Relaxed structures: Na5Cl3I2

Films of Na5Cl3I2 with (100) faces were cut to different thicknesses. Each has the bulk's composition, and bare surfaces. Indices refer to the conventional cell of the ordered crystal (C2/m). The in-plane lattice was held at the bulk's, and all atoms relaxed.

The (100) surface of Na5Cl3I2 (C2/m), 6.1 Å film, relaxed in PBE (GPAW):
10
Lattice="10.5523 0 0 0 4.284 0 0 0 17.9898" pbc="T T F"
Na 4.984 2.142 6.822
I 6.974 0 6.915
Cl 0.177 2.142 7.203
Na 1.318 0 8.149
Cl 3.47 2.142 8.995
Na 8.746 2.142 8.995
Na 5.621 0 9.841
Cl 6.762 2.142 10.786
I 10.518 0 11.075
Na 1.956 2.142 11.168

The (100) surface of Na5Cl3I2 (C2/m), 12.3 Å film, relaxed in PBE (GPAW):
20
Lattice="10.5523 0 0 0 4.284 0 0 0 24.1281" pbc="T T F"
Cl 2.246 2.142 6.003
Na 4.722 2.142 6.789
I 6.848 0 7.378
Na 1.793 0 7.473
Na 8.368 2.142 9.076
Cl 3.651 2.142 9.359
I 10.482 0 10.029
Na 5.133 0 10.329
Cl 6.912 2.142 11.419
Na 1.972 2.142 11.493
Na 8.438 0 12.635
Cl 3.498 0 12.709
Na 5.277 2.142 13.799
I 10.48 2.142 14.099
Cl 6.758 0 14.769
Na 2.041 0 15.053
Na 8.617 2.142 16.655
I 3.561 2.142 16.75
Na 5.688 0 17.339
Cl 8.164 0 18.125

The (100) surface of Na5Cl3I2 (C2/m), 18.4 Å film, relaxed in PBE (GPAW):
30
Lattice="10.5523 0 0 0 4.284 0 0 0 30.2664" pbc="T T F"
Cl 2.244 2.142 5.922
Na 4.692 2.142 6.808
Na 1.634 0 7.307
I 6.818 0 7.423
Na 8.327 2.142 9.131
Cl 3.648 2.142 9.352
I 10.469 0 9.931
Na 5.055 0 10.345
Na 1.998 2.142 11.466
Cl 6.85 2.142 11.524
Na 8.357 0 12.65
Cl 3.53 0 12.767
I 10.396 2.142 13.786
Na 5.239 2.142 13.857
Na 1.663 0 15.133
Cl 6.94 0 15.133
Na 8.64 2.142 16.409
I 3.483 2.142 16.48
Cl 10.349 0 17.499
Na 5.522 0 17.617
Cl 7.029 2.142 18.742
Na 1.329 2.142 18.8
Na 8.824 0 19.922
I 3.41 0 20.336
Cl 10.231 2.142 20.914
Na 5.552 2.142 21.136
I 7.061 0 22.843
Na 1.693 0 22.959
Na 9.188 2.142 23.459
Cl 1.082 2.142 24.345
